Relaxed structures: CsKTeSe

In CsKTeSe, a fraction x of the Te atoms was replaced by S. Every composition used one cell of 12 atoms with 3 of these sites, and the atoms and the lattice relaxed.

CsKTeSe (P3m1), relaxed in r2SCAN (VASP):
{"group": "P3m1", "cell": {"a": 5.571, "c": 6.673}, "sites": [["Cs", "1a", 0, 0, 0.9984], ["K", "1b", "1/3", "2/3", 0.5396], ["Se", "1c", "2/3", "1/3", 0.7172], ["Te", "1c", "2/3", "1/3", 0.3269]]}

CsKTeSe (P3m1), relaxed in LDA (VASP):
{"group": "P3m1", "cell": {"a": 5.451, "c": 6.171}, "sites": [["Cs", "1a", 0, 0, 0.0068], ["K", "1b", "1/3", "2/3", 0.4579], ["Se", "1c", "2/3", "1/3", 0.2662], ["Te", "1c", "2/3", "1/3", 0.6871]]}

Cs3K3Te2SSe3 (R3), relaxed in PBEsol (GPAW):
{"group": "R3", "cell": {"a": 9.376, "c": 19.056}, "sites": [["Cs", "9b", 0.0034, 0.3136, 0.3369], ["K", "9b", 0.0007, 0.6787, 0.5098], ["S", "3a", 0, 0, 0.454], ["Se", "3a", 0, 0, 0.2322], ["Se", "3a", 0, 0, 0.5741], ["Se", "3a", 0, 0, 0.9108], ["Te", "3a", 0, 0, 0.0966], ["Te", "3a", 0, 0, 0.7743]]}

Cs3K3Te2SSe3 (R3), relaxed in LDA (VASP):
{"group": "R3", "cell": {"a": 9.209, "c": 18.697}, "sites": [["Cs", "9b", 0.0045, 0.3113, 0.6702], ["K", "9b", 0.0006, 0.678, 0.8436], ["S", "3a", 0, 0, 0.7872], ["Se", "3a", 0, 0, 0.2456], ["Se", "3a", 0, 0, 0.565], ["Se", "3a", 0, 0, 0.9092], ["Te", "3a", 0, 0, 0.1065], ["Te", "3a", 0, 0, 0.4271]]}

Cs3K3Te2SSe3 (R3), relaxed in HSE06 (VASP):
{"group": "R3", "cell": {"a": 9.502, "c": 19.905}, "sites": [["Cs", "9b", 0.0012, 0.3162, 0.3369], ["K", "9b", 0.0012, 0.6798, 0.5093], ["S", "3a", 0, 0, 0.4552], ["Se", "3a", 0, 0, 0.2331], ["Se", "3a", 0, 0, 0.5694], ["Se", "3a", 0, 0, 0.9059], ["Te", "3a", 0, 0, 0.1037], ["Te", "3a", 0, 0, 0.7759]]}

Cs3K3TeS2Se3 (R3), relaxed in PBEsol (GPAW):
{"group": "R3", "cell": {"a": 9.188, "c": 18.882}, "sites": [["Cs", "9b", 0.0252, 0.3338, 0.6745], ["K", "9b", 0.0125, 0.6758, 0.8399], ["S", "3a", 0, 0, 0.1201], ["S", "3a", 0, 0, 0.7791], ["Se", "3a", 0, 0, 0.2417], ["Se", "3a", 0, 0, 0.5676], ["Se", "3a", 0, 0, 0.8995], ["Te", "3a", 0, 0, 0.4307]]}

CsKSSe (P3m1), relaxed in r2SCAN (VASP):
{"group": "P3m1", "cell": {"a": 5.27, "c": 6.348}, "sites": [["Cs", "1a", 0, 0, 0.9666], ["K", "1b", "1/3", "2/3", 0.492], ["S", "1c", "2/3", "1/3", 0.659], ["Se", "1c", "2/3", "1/3", 0.3004]]}

CsKSSe (P3m1), relaxed in PBEsol (GPAW):
{"group": "P3m1", "cell": {"a": 5.211, "c": 6.173}, "sites": [["Cs", "1a", 0, 0, 0.0336], ["K", "1b", "1/3", "2/3", 0.5079], ["S", "1c", "2/3", "1/3", 0.3357], ["Se", "1c", "2/3", "1/3", 0.7047]]}
